Tetragonal Mo3Fe2 from first principles

Mo3Fe2 was modelled from W3Cr2 (P4/mmm) by replacing W by Mo, then replacing Cr by Fe.

How was it computed?
Quantum ESPRESSO relaxed the cell in PBEsol, with GBRV 1.5 ultrasoft PBEsol pseudopotentials, cutoffs of 50 Ry for the orbitals and 400 Ry for the density, and Gaussian smearing of 0.1 eV. A copy was also relaxed with the machine-learned potential SevenNet-l3i5 and r2SCAN (VASP).

Computing times, on virtual CPUs of a shared Intel Xeon server
Method | k-points | One run
PBEsol (Quantum ESPRESSO) | 10×10×2 | 5.2 min on 16 CPUs
r2SCAN (VASP) | 10×10×2 | not given
SevenNet-l3i5 | n/a | under 1 s on 1 CPU
One run is the wall time to compute the 10-atom cell from scratch, at fixed geometry with those k-points, plus any analysis of its bands, orbitals and charges, which differs between methods.

The spins were started parallel, and another order may lie lower.

Where are the atoms?
The crystal is tetragonal (P4/mmm). Its primitive cell in JSON:
{"lattice_angstrom": [[0.0, 2.1557, -2.1557], [0.0, 2.1557, 2.1557], [14.5785, 0.0, 0.0]], "species": ["Fe", "Fe", "Fe", "Fe", "Mo", "Mo", "Mo", "Mo", "Mo", "Mo"], "fractional": [[0.5, 0.5, 0.0979], [0.5, 0.5, 0.9021], [0.5, 0.5, 0.2945], [0.5, 0.5, 0.7055], [0.0, 0.0, 0.0], [0.5, 0.5, 0.5], [0.0, 0.0, 0.195], [0.0, 0.0, 0.805], [0.0, 0.0, 0.3923], [0.0, 0.0, 0.6077]]}

What does the calculation predict?
Property | PBEsol | SevenNet-l3i5 | r2SCAN
Formation energy (eV/atom) | 0.170 | 0.058 | 0.196
Spin moment per atom (μB) | 0.76 | n/a | 0.89
Volume per atom (Å³) | 13.55 | 13.76 | 14.19
Bulk modulus (GPa) | n/a | 204 | n/a

It has no band gap in PBEsol, and the states at the Fermi level are mainly Mo d and Fe d.

What is known of its stability?
At 0 K, SevenNet-l3i5 finds no imaginary vibration in a supercell of 40 atoms. In PBEsol it is unstable against its elements.